Crystal record: HfZr2Nb2C2N3 (Imm2)

HfZr2Nb2C2N3 was derived from HfZr2Nb2N5 (Immm; itself made from ZrN by substitution) by replacing 40% of the N by C in an ordered pattern.

We optimised the atoms and lattice with plane-wave PBEsol in VASP, keeping the symmetry. For comparison we relaxed it with the machine-learned potential PET-OMat-S.

Computing times, on virtual CPUs of a shared server
Method | k-points | One run
PBEsol (VASP) | 9×9×9 | 2.6 min on 6 CPUs
PET-OMat-S | n/a | under 1 s on 1 CPU
One run is the wall time to compute the 10-atom cell from scratch, at fixed geometry with those k-points, plus any analysis of its bands, orbitals and charges, which differs between methods.

The density of states is a broadened average over interpolated bands, and can be 20% or more from the value at the Fermi level itself. The formation energy's elemental references include diamond-cubic C.

Method | Formation energy (eV/atom) | Volume per atom (Å³) | Bulk modulus (GPa) | Density of states within 0.4 eV of E_F (states/eV per atom)
PBEsol | −1.355 | 11.48 | n/a | 0.32
PET-OMat-S | −1.218 | 11.91 | 244 | n/a

It has no band gap in PBEsol, and the states at the Fermi level are mainly Nb d and Zr d.

At 0 K, PET-OMat-S finds it unstable, with imaginary vibration in a supercell of 80 atoms (down to 80i cm⁻¹).

The crystal is orthorhombic (Imm2). Its primitive cell in JSON:
{"lattice_angstrom": [[0.0, -3.1925, 0.0], [-4.5038, 0.0, 0.0], [2.2519, 1.5962, -7.9834]], "species": ["C", "C", "N", "N", "N", "Zr", "Zr", "Nb", "Nb", "Hf"], "fractional": [[0.9982, 0.9982, 0.9964], [0.204, 0.204, 0.4081], [0.401, 0.401, 0.8021], [0.797, 0.797, 0.594], [0.5999, 0.5999, 0.1997], [0.6027, 0.1027, 0.2055], [0.3974, 0.8974, 0.7948], [0.797, 0.297, 0.594], [0.2017, 0.7017, 0.4035], [0.001, 0.501, 0.002]]}